Relaxed structures: ScIn4AlN6

In ScIn4AlN6, one In atom in 16 (site 4 of 4) was replaced by Mg, Ge or Cd. All runs used one cell of 48 atoms, in which the atoms and the lattice relaxed.

ScIn4AlN6 (P3m1), relaxed in r2SCAN:
{"group": "P3m1", "cell": {"a": 3.464, "c": 16.766}, "sites": [["Al", "1b", "1/3", "2/3", 0.6714], ["In", "1b", "1/3", "2/3", 0.337], ["In", "1c", "2/3", "1/3", 0.1634], ["In", "1c", "2/3", "1/3", 0.5108], ["In", "1c", "2/3", "1/3", 0.8269], ["N", "1b", "1/3", "2/3", 0.118], ["N", "1b", "1/3", "2/3", 0.466], ["N", "1b", "1/3", "2/3", 0.7827], ["N", "1c", "2/3", "1/3", 0.2925], ["N", "1c", "2/3", "1/3", 0.6418], ["N", "1c", "2/3", "1/3", 0.9562], ["Sc", "1b", "1/3", "2/3", 0.9932]]}

ScIn4AlN6 (P3m1), relaxed in PBEsol:
{"group": "P3m1", "cell": {"a": 3.456, "c": 16.718}, "sites": [["Al", "1c", "2/3", "1/3", 0.3288], ["In", "1b", "1/3", "2/3", 0.1724], ["In", "1b", "1/3", "2/3", 0.4892], ["In", "1b", "1/3", "2/3", 0.8369], ["In", "1c", "2/3", "1/3", 0.6632], ["N", "1b", "1/3", "2/3", 0.0431], ["N", "1b", "1/3", "2/3", 0.3583], ["N", "1b", "1/3", "2/3", 0.7078], ["N", "1c", "2/3", "1/3", 0.2168], ["N", "1c", "2/3", "1/3", 0.5342], ["N", "1c", "2/3", "1/3", 0.8824], ["Sc", "1c", "2/3", "1/3", 0.0069]]}

Mg substituting for In (site 4 of 4) in ScIn4AlN6 (P3m1), 1 in 16, relaxed in r2SCAN:
{"group": "P3m1", "cell": {"a": 6.905, "c": 16.772}, "sites": [["Al", "1b", "1/3", "2/3", 0.6721], ["Al", "3d", 0.3309, 0.1654, 0.6741], ["In", "1a", 0, 0, 0.1621], ["In", "1a", 0, 0, 0.512], ["In", "1b", "1/3", "2/3", 0.3371], ["In", "3d", 0.3334, 0.1667, 0.3372], ["In", "3d", 0.5001, 0.0002, 0.5123], ["In", "3d", 0.5003, 0.0007, 0.1622], ["In", "3d", 0.5012, 0.0024, 0.8268], ["Mg", "1a", 0, 0, 0.8278], ["N", "1a", 0, 0, 0.2919], ["N", "1a", 0, 0, 0.6416], ["N", "1a", 0, 0, 0.9541], ["N", "1b", "1/3", "2/3", 0.1183], ["N", "1b", "1/3", "2/3", 0.4657], ["N", "1b", "1/3", "2/3", 0.783], ["N", "3d", 0.0008, 0.5004, 0.6423], ["N", "3d", 0.0009, 0.5005, 0.956], ["N", "3d", 0.3259, 0.1629, 0.7845], ["N", "3d", 0.3331, 0.1665, 0.1175], ["N", "3d", 0.3335, 0.1668, 0.4656], ["N", "3d", 0.5, 0, 0.2918], ["Sc", "1b", "1/3", "2/3", 0.9919], ["Sc", "3d", 0.3294, 0.1647, 0.9903]]}

Mg substituting for In (site 4 of 4) in ScIn4AlN6 (P3m1), 1 in 16, relaxed in PBEsol:
{"group": "P3m1", "cell": {"a": 6.887, "c": 16.729}, "sites": [["Al", "1b", "1/3", "2/3", 0.6718], ["Al", "3d", 0.3314, 0.1657, 0.6739], ["In", "1a", 0, 0, 0.1617], ["In", "1a", 0, 0, 0.5121], ["In", "1b", "1/3", "2/3", 0.337], ["In", "3d", 0.3333, 0.1667, 0.337], ["In", "3d", 0.5001, 0.0002, 0.5122], ["In", "3d", 0.5003, 0.0007, 0.1619], ["In", "3d", 0.5012, 0.0025, 0.8275], ["Mg", "1a", 0, 0, 0.8284], ["N", "1a", 0, 0, 0.2915], ["N", "1a", 0, 0, 0.6417], ["N", "1a", 0, 0, 0.9549], ["N", "1b", "1/3", "2/3", 0.1178], ["N", "1b", "1/3", "2/3", 0.4655], ["N", "1b", "1/3", "2/3", 0.7835], ["N", "3d", 0.0006, 0.5003, 0.6421], ["N", "3d", 0.0009, 0.5004, 0.9566], ["N", "3d", 0.3262, 0.1631, 0.7849], ["N", "3d", 0.3332, 0.1666, 0.1171], ["N", "3d", 0.3335, 0.1667, 0.4654], ["N", "3d", 0.5, 0.0001, 0.2915], ["Sc", "1b", "1/3", "2/3", 0.992], ["Sc", "3d", 0.3295, 0.1647, 0.9904]]}

Ge substituting for In (site 4 of 4) in ScIn4AlN6 (P3m1), 1 in 16, relaxed in r2SCAN:
{"group": "P3m1", "cell": {"a": 6.906, "c": 16.681}, "sites": [["Al", "1b", "1/3", "2/3", 0.6735], ["Al", "3d", 0.3265, 0.1632, 0.673], ["Ge", "1a", 0, 0, 0.8268], ["In", "1a", 0, 0, 0.1639], ["In", "1a", 0, 0, 0.5098], ["In", "1b", "1/3", "2/3", 0.3374], ["In", "3d", 0.3346, 0.1673, 0.3373], ["In", "3d", 0.5, 0, 0.8264], ["In", "3d", 0.5003, 0.0005, 0.5129], ["In", "3d", 0.5006, 0.0011, 0.162], ["N", "1a", 0, 0, 0.2925], ["N", "1a", 0, 0, 0.642], ["N", "1a", 0, 0, 0.9389], ["N", "1b", "1/3", "2/3", 0.1163], ["N", "1b", "1/3", "2/3", 0.4684], ["N", "1b", "1/3", "2/3", 0.7849], ["N", "3d", 0.0001, 0.5, 0.2913], ["N", "3d", 0.3001, 0.15, 0.7875], ["N", "3d", 0.3308, 0.1654, 0.1138], ["N", "3d", 0.335, 0.1675, 0.4674], ["N", "3d", 0.5005, 0.001, 0.9553], ["N", "3d", 0.5013, 0.0026, 0.6475], ["Sc", "1b", "1/3", "2/3", 0.9931], ["Sc", "3d", 0.3323, 0.1662, 0.9898]]}

Ge substituting for In (site 4 of 4) in ScIn4AlN6 (P3m1), 1 in 16, relaxed in PBEsol:
{"group": "P3m1", "cell": {"a": 6.889, "c": 16.637}, "sites": [["Al", "1b", "1/3", "2/3", 0.6729], ["Al", "3d", 0.3273, 0.1636, 0.6726], ["Ge", "1a", 0, 0, 0.8272], ["In", "1a", 0, 0, 0.1636], ["In", "1a", 0, 0, 0.5099], ["In", "1b", "1/3", "2/3", 0.3372], ["In", "3d", 0.3346, 0.1673, 0.3371], ["In", "3d", 0.5, 0, 0.8271], ["In", "3d", 0.5002, 0.0005, 0.5128], ["In", "3d", 0.5006, 0.0011, 0.1618], ["N", "1a", 0, 0, 0.2923], ["N", "1a", 0, 0, 0.6421], ["N", "1a", 0, 0, 0.9398], ["N", "1b", "1/3", "2/3", 0.1162], ["N", "1b", "1/3", "2/3", 0.4681], ["N", "1b", "1/3", "2/3", 0.7851], ["N", "3d", 0.0001, 0.5, 0.2911], ["N", "3d", 0.3014, 0.1507, 0.7877], ["N", "3d", 0.3309, 0.1654, 0.1136], ["N", "3d", 0.3349, 0.1674, 0.4672], ["N", "3d", 0.5005, 0.001, 0.9561], ["N", "3d", 0.5013, 0.0026, 0.6471], ["Sc", "1b", "1/3", "2/3", 0.9932], ["Sc", "3d", 0.3322, 0.1661, 0.9899]]}

Cd substituting for In (site 4 of 4) in ScIn4AlN6 (P3m1), 1 in 16, spin-polarized, relaxed in r2SCAN:
{"group": "P3m1", "cell": {"a": 6.919, "c": 16.854}, "sites": [["Al", "1b", "1/3", "2/3", 0.6707], ["Al", "3d", 0.3334, 0.1667, 0.6708], ["Cd", "1a", 0, 0, 0.8322], ["In", "1a", 0, 0, 0.1623], ["In", "1a", 0, 0, 0.5108], ["In", "1b", "1/3", "2/3", 0.3372], ["In", "3d", 0.0002, 0.5001, 0.5105], ["In", "3d", 0.0002, 0.5001, 0.164], ["In", "3d", 0.001, 0.5005, 0.8274], ["In", "3d", 0.3327, 0.1664, 0.3369], ["N", "1a", 0, 0, 0.2917], ["N", "1a", 0, 0, 0.6407], ["N", "1a", 0, 0, 0.9643], ["N", "1b", "1/3", "2/3", 0.1184], ["N", "1b", "1/3", "2/3", 0.465], ["N", "1b", "1/3", "2/3", 0.7817], ["N", "3d", 0.0001, 0.5, 0.2925], ["N", "3d", 0.0009, 0.5005, 0.9559], ["N", "3d", 0.0011, 0.5005, 0.6402], ["N", "3d", 0.3332, 0.1666, 0.4651], ["N", "3d", 0.3349, 0.1674, 0.1191], ["N", "3d", 0.3409, 0.1704, 0.781], ["Sc", "1b", "1/3", "2/3", 0.9932], ["Sc", "3d", 0.3333, 0.1666, 0.9939]]}

Cd substituting for In (site 4 of 4) in ScIn4AlN6 (P3m1), 1 in 16, spin-polarized, relaxed in PBEsol:
{"group": "P3m1", "cell": {"a": 6.9, "c": 16.798}, "sites": [["Al", "1b", "1/3", "2/3", 0.6705], ["Al", "3d", 0.3331, 0.1665, 0.671], ["Cd", "1a", 0, 0, 0.8326], ["In", "1a", 0, 0, 0.1618], ["In", "1a", 0, 0, 0.5109], ["In", "1b", "1/3", "2/3", 0.337], ["In", "3d", 0.0002, 0.5001, 0.5107], ["In", "3d", 0.0002, 0.5001, 0.1634], ["In", "3d", 0.0003, 0.5001, 0.8279], ["In", "3d", 0.3328, 0.1664, 0.3367], ["N", "1a", 0, 0, 0.2913], ["N", "1a", 0, 0, 0.6406], ["N", "1a", 0, 0, 0.9645], ["N", "1b", "1/3", "2/3", 0.118], ["N", "1b", "1/3", "2/3", 0.4649], ["N", "1b", "1/3", "2/3", 0.7823], ["N", "3d", 0.0001, 0.5, 0.2921], ["N", "3d", 0.001, 0.5005, 0.9565], ["N", "3d", 0.0011, 0.5005, 0.6404], ["N", "3d", 0.3332, 0.1666, 0.4649], ["N", "3d", 0.3348, 0.1674, 0.1185], ["N", "3d", 0.3393, 0.1696, 0.7819], ["Sc", "1b", "1/3", "2/3", 0.9931], ["Sc", "3d", 0.3332, 0.1666, 0.9935]]}
